Monoclinic SnGe5Se3S3 from first principles

SnGe5Se3S3 was built from SnGe5Se3Te3 (Cm; itself made from Ge2SeTe by substitution) by replacing Te by S.

PBEsol: plane-wave DFT (GPAW), gave the structure
PET-OMat-S: machine-learned potential, relaxed for itself
TASK: meta-GGA DFT (GPAW), at the PBEsol geometry

Computing times, on virtual CPUs of a shared Intel Xeon server
Method | k-points | One run
PBEsol (GPAW) | 6×6×2 | 4.5 min on 2 CPUs
r2SCAN (VASP) | 6×6×2 | not given
TASK (GPAW) | 6×6×2 | 6.5 min on 2 CPUs
HSE06 (VASP) | 4×4×1 | not given
PET-OMat-S | n/a | under 1 s on 1 CPU
One run is the wall time to compute the 12-atom cell from scratch, at fixed geometry with those k-points, plus any analysis of its bands, orbitals and charges, which differs between methods.

The formation energy's elemental references include the S8 molecule. TASK is a meta-GGA for band gaps, whose exchange depends strongly on the kinetic energy density, with LDA correlation.

{"space_group": "Cm (No. 8)", "abc_angstrom": [13.086, 3.88, 11.096], "angles": [90, 115.72, 90], "sites": [["Ge", "2a", 0.014, 0, 0.2481], ["Ge", "2a", 0.6725, 0, 0.0843], ["Ge", "2a", 0.6729, 0, 0.5747], ["Ge", "2a", 0.3337, 0, 0.4116], ["Ge", "2a", 0.3467, 0, 0.9208], ["Se", "2a", 0.3287, 0, 0.1675], ["Se", "2a", 0.9889, 0, 0.492], ["Se", "2a", 0.6735, 0, 0.8426], ["Sn", "2a", 0.9983, 0, 0.7512], ["S", "2a", 0.9965, 0, 0.0098], ["S", "2a", 0.6587, 0, 0.3352], ["S", "2a", 0.3156, 0, 0.6622]]}

Property | Method and value
Band gap (eV) | TASK gives 0.26
Formation energy (eV/atom) | PBEsol gives −0.293, PET-OMat-S gives −0.246
Volume per atom (Å³) | PBEsol gives 21.15, PET-OMat-S gives 23.31
Bulk modulus (GPa) | PET-OMat-S gives 34

At 0 K, PET-OMat-S finds no imaginary vibration in a supercell of 48 atoms.